Relaxed structures: Ti2CN

A uniaxial stress strained Ti2CN along [010]. Positive strain is tensile. The atoms and the rest of the lattice relaxed, so that the only stress is the imposed one.

Ti2CN (Pmmn), -0.8% uniaxial strain along [010], relaxed in r2SCAN (VASP):
{"group": "Pmmn", "origin": 2, "cell": {"a": 3.033, "b": 4.243, "c": 6.084}, "sites": [["C", "2b", 0.25, 0.75, 0.1275], ["N", "2b", 0.25, 0.75, 0.622], ["Ti", "2a", 0.25, 0.25, 0.1231], ["Ti", "2a", 0.25, 0.25, 0.6298]]}

Ti2CN (Pmmn), -0.8% uniaxial strain along [010], relaxed in PBEsol (VASP):
{"group": "Pmmn", "origin": 2, "cell": {"a": 3.008, "b": 4.211, "c": 6.031}, "sites": [["C", "2b", 0.25, 0.75, 0.127], ["N", "2b", 0.25, 0.75, 0.6225], ["Ti", "2a", 0.25, 0.25, 0.1241], ["Ti", "2a", 0.25, 0.25, 0.6285]]}

Ti2CN (Pmmn), +0.8% uniaxial strain along [010], relaxed in r2SCAN (VASP):
{"group": "Pmmn", "origin": 2, "cell": {"a": 3.024, "b": 4.312, "c": 6.065}, "sites": [["C", "2b", 0.25, 0.75, 0.1273], ["N", "2b", 0.25, 0.75, 0.6221], ["Ti", "2a", 0.25, 0.25, 0.1234], ["Ti", "2a", 0.25, 0.25, 0.6293]]}

Ti2CN (Pmmn), +0.8% uniaxial strain along [010], relaxed in PBEsol (VASP):
{"group": "Pmmn", "origin": 2, "cell": {"a": 2.999, "b": 4.279, "c": 6.014}, "sites": [["C", "2b", 0.25, 0.75, 0.1269], ["N", "2b", 0.25, 0.75, 0.6226], ["Ti", "2a", 0.25, 0.25, 0.1243], ["Ti", "2a", 0.25, 0.25, 0.628]]}

Ti2CN (Pmmn), +1.6% uniaxial strain along [010], relaxed in r2SCAN (VASP):
{"group": "Pmmn", "origin": 2, "cell": {"a": 3.02, "b": 4.346, "c": 6.057}, "sites": [["C", "2b", 0.25, 0.75, 0.1272], ["N", "2b", 0.25, 0.75, 0.6222], ["Ti", "2a", 0.25, 0.25, 0.1236], ["Ti", "2a", 0.25, 0.25, 0.6291]]}

Ti2CN (Pmmn), +1.6% uniaxial strain along [010], relaxed in PBEsol (VASP):
{"group": "Pmmn", "origin": 2, "cell": {"a": 2.995, "b": 4.313, "c": 6.006}, "sites": [["C", "2b", 0.25, 0.75, 0.1268], ["N", "2b", 0.25, 0.75, 0.6226], ["Ti", "2a", 0.25, 0.25, 0.1245], ["Ti", "2a", 0.25, 0.25, 0.6278]]}

Ti2CN (Pmmn), +1.6% uniaxial strain along [010], other dimensions held, relaxed in r2SCAN (VASP):
{"group": "Pmmn", "origin": 2, "cell": {"a": 3.028, "b": 4.346, "c": 6.074}, "sites": [["C", "2b", 0.25, 0.75, 0.1273], ["N", "2b", 0.25, 0.75, 0.6222], ["Ti", "2a", 0.25, 0.25, 0.1235], ["Ti", "2a", 0.25, 0.25, 0.6293]]}

Ti2CN (Pmmn), +1.6% uniaxial strain along [010], other dimensions held, relaxed in PBEsol (VASP):
{"group": "Pmmn", "origin": 2, "cell": {"a": 3.004, "b": 4.313, "c": 6.022}, "sites": [["C", "2b", 0.25, 0.75, 0.1269], ["N", "2b", 0.25, 0.75, 0.6226], ["Ti", "2a", 0.25, 0.25, 0.1244], ["Ti", "2a", 0.25, 0.25, 0.628]]}
